Relaxed structures: GaN

Biaxial strain was applied to GaN in the (001) plane. Positive strain is tensile. The atoms and the rest of the lattice relaxed, so that the only stress is the imposed one.

GaN (F-43m), relaxed in rMS-RPBEl (VASP):
{"group": "F-43m", "cell": {"a": 4.516}, "sites": [["Ga", "4a", 0, 0, 0], ["N", "4d", 0.25, 0.25, 0.75]]}

GaN (F-43m), -0.8% biaxial strain in the (001) plane, relaxed in r2SCAN (VASP):
{"group": "I-4m2", "cell": {"a": 3.161, "c": 4.545}, "sites": [["Ga", "2a", 0, 0, 0], ["N", "2d", 0, 0.5, 0.75]]}

GaN (F-43m), -0.8% biaxial strain in the (001) plane, relaxed in PBEsol (Quantum ESPRESSO):
{"group": "I-4m2", "cell": {"a": 3.156, "c": 4.538}, "sites": [["Ga", "2a", 0, 0, 0], ["N", "2d", 0, 0.5, 0.75]]}

GaN (F-43m), -0.8% biaxial strain in the (001) plane, relaxed in WC (GPAW):
{"group": "I-4m2", "cell": {"a": 3.196, "c": 4.599}, "sites": [["Ga", "2a", 0, 0, 0], ["N", "2d", 0, 0.5, 0.75]]}

GaN (F-43m), -0.8% biaxial strain in the (001) plane, relaxed in rMS-RPBEl (VASP):
{"group": "I-4m2", "cell": {"a": 3.167, "c": 4.578}, "sites": [["Ga", "2a", 0, 0, 0], ["N", "2d", 0, 0.5, 0.75]]}

GaN (F-43m), -1.6% biaxial strain in the (001) plane, relaxed in r2SCAN (VASP):
{"group": "I-4m2", "cell": {"a": 3.135, "c": 4.583}, "sites": [["Ga", "2a", 0, 0, 0], ["N", "2d", 0, 0.5, 0.75]]}

GaN (F-43m), -1.6% biaxial strain in the (001) plane, relaxed in PBEsol (Quantum ESPRESSO):
{"group": "I-4m2", "cell": {"a": 3.13, "c": 4.576}, "sites": [["Ga", "2a", 0, 0, 0], ["N", "2d", 0, 0.5, 0.75]]}

GaN (F-43m), -1.6% biaxial strain in the (001) plane, relaxed in WC (GPAW):
{"group": "I-4m2", "cell": {"a": 3.17, "c": 4.64}, "sites": [["Ga", "2a", 0, 0, 0], ["N", "2d", 0, 0.5, 0.75]]}

GaN (F-43m), -1.6% biaxial strain in the (001) plane, relaxed in rMS-RPBEl (VASP):
{"group": "I-4m2", "cell": {"a": 3.142, "c": 4.618}, "sites": [["Ga", "2a", 0, 0, 0], ["N", "2d", 0, 0.5, 0.75]]}

GaN (F-43m), -2.4% biaxial strain in the (001) plane, relaxed in r2SCAN (VASP):
{"group": "I-4m2", "cell": {"a": 3.11, "c": 4.619}, "sites": [["Ga", "2a", 0, 0, 0], ["N", "2d", 0, 0.5, 0.75]]}

GaN (F-43m), -2.4% biaxial strain in the (001) plane, relaxed in WC (GPAW):
{"group": "I-4m2", "cell": {"a": 3.145, "c": 4.681}, "sites": [["Ga", "2a", 0, 0, 0], ["N", "2d", 0, 0.5, 0.75]]}

GaN (F-43m), -2.4% biaxial strain in the (001) plane, relaxed in rMS-RPBEl (VASP):
{"group": "I-4m2", "cell": {"a": 3.116, "c": 4.65}, "sites": [["Ga", "2a", 0, 0, 0], ["N", "2d", 0, 0.5, 0.75]]}

GaN (F-43m), -2.4% biaxial strain in the (001) plane, other dimensions held, relaxed in r2SCAN (VASP):
{"group": "I-4m2", "cell": {"a": 3.11, "c": 4.506}, "sites": [["Ga", "2a", 0, 0, 0], ["N", "2d", 0, 0.5, 0.75]]}

GaN (F-43m), -2.4% biaxial strain in the (001) plane, other dimensions held, relaxed in PBEsol (Quantum ESPRESSO):
{"group": "I-4m2", "cell": {"a": 3.105, "c": 4.499}, "sites": [["Ga", "2a", 0, 0, 0], ["N", "2d", 0, 0.5, 0.75]]}

GaN (F-43m), -2.4% biaxial strain in the (001) plane, other dimensions held, relaxed in WC (GPAW):
{"group": "I-4m2", "cell": {"a": 3.145, "c": 4.557}, "sites": [["Ga", "2a", 0, 0, 0], ["N", "2d", 0, 0.5, 0.75]]}

GaN (F-43m), -2.4% biaxial strain in the (001) plane, other dimensions held, relaxed in rMS-RPBEl (VASP):
{"group": "I-4m2", "cell": {"a": 3.116, "c": 4.515}, "sites": [["Ga", "2a", 0, 0, 0], ["N", "2d", 0, 0.5, 0.75]]}
